Relaxed structures: ScAlN2

In strained ScAlN2, one Al atom in 8 was replaced by Si or Ga. All runs used one cell of 32 atoms, in which the atoms and the lattice normal to the strained plane relaxed.

ScAlN2 (C2/m), under +1% of biaxial strain in the (001) plane ({311} on the underlying cubic axes), relaxed in PBEsol (VASP):
{"group": "C2/m", "cell": {"a": 10.135, "b": 3.055, "c": 5.239, "beta": 99.88}, "sites": [["Al", "4i", 0.1272, 0, 0.3768], ["N", "2a", 0, 0, 0], ["N", "2d", 0, 0.5, 0.5], ["N", "4i", 0.2449, 0.5, 0.2697], ["Sc", "4i", 0.1251, 0.5, 0.869]]}

Si substituting for Al in ScAlN2 (C2/m), under +1% of biaxial strain in the (001) plane ({311} on the underlying cubic axes), 1 in 8, relaxed in PBEsol (VASP):
32
Lattice="-3.5468 -2.6624 -5.1332 -6.1742 2.9243 0.0262 5.2752 3.1873 -5.19" pbc="T T T"
Sc -0.029 1.58 -9.651
N -1.923 2.676 -8.876
Al -2.652 0.811 -8.34
Si -3.493 3.747 -8.234
N 1.021 1.759 -7.798
N -4.343 2.061 -7.78
Al -0.033 -0.006 -7.106
Al -0.978 2.966 -7.061
N -1.696 1.095 -6.557
N -2.619 4.011 -6.581
N -6.987 1.077 -6.543
Sc -2.667 -0.813 -5.822
Sc -3.553 2.109 -5.784
Sc 1.728 2.134 -5.803
N -4.441 0.251 -5.173
N -0.047 3.183 -5.194
N -5.308 3.184 -5.115
Sc -6.185 1.321 -4.474
Sc -0.906 1.322 -4.495
Sc -1.779 4.271 -4.479
N 2.557 2.379 -3.781
N -1.882 -0.645 -3.715
N -2.722 2.366 -3.745
Al -3.535 0.517 -3.177
Al -4.385 3.461 -3.21
N -5.287 1.535 -2.563
N -0.034 1.621 -2.59
Al -0.914 -0.261 -1.922
Al -1.836 2.548 -1.911
N -2.597 0.802 -1.377
Sc -4.435 1.868 -0.648
N -0.037 -0.005 -0.089

Ga substituting for Al in ScAlN2 (C2/m), under +1% of biaxial strain in the (001) plane ({311} on the underlying cubic axes), 1 in 8, relaxed in PBEsol (VASP):
32
Lattice="-3.5677 -2.6706 -5.1728 -6.1741 2.9243 0.0062 5.2541 3.179 -5.1852" pbc="T T T"
Sc -0.073 1.569 -9.678
N -1.877 2.594 -8.965
Al -2.686 0.765 -8.402
Ga -3.555 3.715 -8.401
N 0.78 1.87 -7.752
N -4.494 1.787 -7.743
Al -0.084 -0.027 -7.122
Al -0.946 2.896 -7.127
N -7.046 1.067 -6.556
N -1.751 1.068 -6.569
N -2.603 3.996 -6.547
Sc -2.687 -0.807 -5.854
Sc -3.565 2.115 -5.858
Sc 1.732 2.116 -5.866
N -4.446 0.253 -5.163
N 0.843 0.254 -5.191
N -0.03 3.182 -5.17
Sc -6.211 1.318 -4.492
Sc -0.918 1.324 -4.501
Sc -1.801 4.242 -4.49
N -1.849 -0.524 -3.782
N -2.747 2.364 -3.782
N 2.554 2.359 -3.781
Al -3.54 0.55 -3.225
Al -4.412 3.455 -3.221
N -5.306 1.593 -2.59
N -0.01 1.592 -2.595
Al -1.805 2.647 -1.952
Al -0.907 -0.262 -1.947
N -2.593 0.818 -1.397
Sc -4.409 1.86 -0.676
N -0.03 -0.007 -0.061
